Cubic Ga2Zr6SO from first principles

This crystal was built from ScZr3O (Pm-3m) by replacing 50% of the O by S in an ordered pattern, then replacing Sc by Ga.

How was it computed?
r2SCAN: meta-GGA DFT (VASP), gave the structure
PBEsol: plane-wave DFT (VASP), relaxed for itself
SevenNet-0: machine-learned potential, relaxed for itself
TM: meta-GGA DFT (VASP), at the r2SCAN geometry

Computing times, on virtual CPUs of a shared Intel Xeon server
Method | k-points | One run
r2SCAN (VASP) | 7×7×7 | 3.5 min on 2 CPUs
PBEsol (VASP) | 7×7×7 | 2.3 min on 2 CPUs
TM (VASP) | 7×7×7 | 4.2 min on 2 CPUs
SevenNet-0 | n/a | under 1 s on 1 CPU
One run is the wall time to compute the 10-atom cell from scratch, at fixed geometry with those k-points, plus any analysis of its bands, orbitals and charges, which differs between methods.

A machine-learned potential finds that this structure, once disturbed, distorts and gains at least 289 meV per atom. The formation energy's elemental references include the S8 molecule. TM is Tao and Mo's meta-GGA, which comes from an expansion of the density matrix. The density of states is a broadened average over interpolated bands, and can be 20% or more from the value at the Fermi level itself.

What does the calculation predict?
Formation energy (eV/atom): r2SCAN gives −0.940, PBEsol gives −0.931, SevenNet-0 gives −0.898
Volume per atom (Å³): r2SCAN gives 19.32, PBEsol gives 18.87, SevenNet-0 gives 19.63
Bulk modulus (GPa): SevenNet-0 gives 145
Density of states at E_F (states/eV per atom): r2SCAN gives 0.63, PBEsol gives 0.71, TM gives 0.71

It has no band gap in r2SCAN, and the states at the Fermi level are mainly Zr d.

What is known of its stability?
At 0 K, SevenNet-0 finds it unstable, with imaginary vibration at the zone centre (down to 76i cm⁻¹).

Where are the atoms?
data_Ga2Zr6SO
_symmetry_space_group_name_H-M 'Fm-3m'
_symmetry_Int_Tables_number 225
_cell_length_a 9.176
_cell_length_b 9.176
_cell_length_c 9.176
_cell_angle_alpha 90
_cell_angle_beta 90
_cell_angle_gamma 90
loop_
_atom_site_label
_atom_site_fract_x
_atom_site_fract_y
_atom_site_fract_z
S1 0 0 0
O1 0 0 0.5
Ga1 0.25 0.25 0.25
Zr1 0 0 0.2601